Computed properties of Cd5SSe4 (I-4m2)

This crystal was modelled from Zn5SSe4 (I-4m2; itself made from ZnSe by substitution) by replacing Zn by Cd.

The geometry is from PBEsol (VASP, 450 eV cutoff) under symmetry constraints. Values from the machine-learned potential PET-OMAD-S follow a separate relaxation.

Computing times, on virtual CPUs of a shared server
Method | k-points | One run
PBEsol (VASP) | 6×6×6 | 4.1 min on 1 CPU
PET-OMAD-S | n/a | under 1 s on 1 CPU
One run is the wall time to compute the 10-atom cell from scratch, at fixed geometry with those k-points, plus any analysis of its bands, orbitals and charges, which differs between methods.

The formation energy's elemental references include the S8 molecule.

The crystal is tetragonal (I-4m2). Its primitive cell in extended XYZ format, in Å:
10
Lattice="0 -4.2734 0 -4.2734 0 0 2.1367 -2.1367 -15.0718" pbc="T T T"
S 0 -2.137 -7.536
Cd 0 -4.273 -6.15
Cd -2.137 -2.137 -3.079
Cd 0 0 0
Cd 0 -4.273 -11.993
Cd -2.137 -2.137 -8.922
Se -2.137 -4.273 -4.615
Se 0 -2.137 -1.539
Se 0 -2.137 -13.533
Se -2.137 -4.273 -10.457

At 0 K, PET-OMAD-S finds no imaginary vibration in a supercell of 40 atoms.

Property | PBEsol | PET-OMAD-S
Band gap (eV) | 0.55 | n/a
Formation energy (eV/atom) | −0.568 | −0.576
Volume per atom (Å³) | 27.52 | 27.43
Bulk modulus (GPa) | n/a | 53
Harmonic-mean electron mass (m_e) | 0.058 | n/a
Harmonic-mean hole mass (m_e) | 0.16 | n/a

In PBEsol the gap is direct; the valence edge is mainly Se p.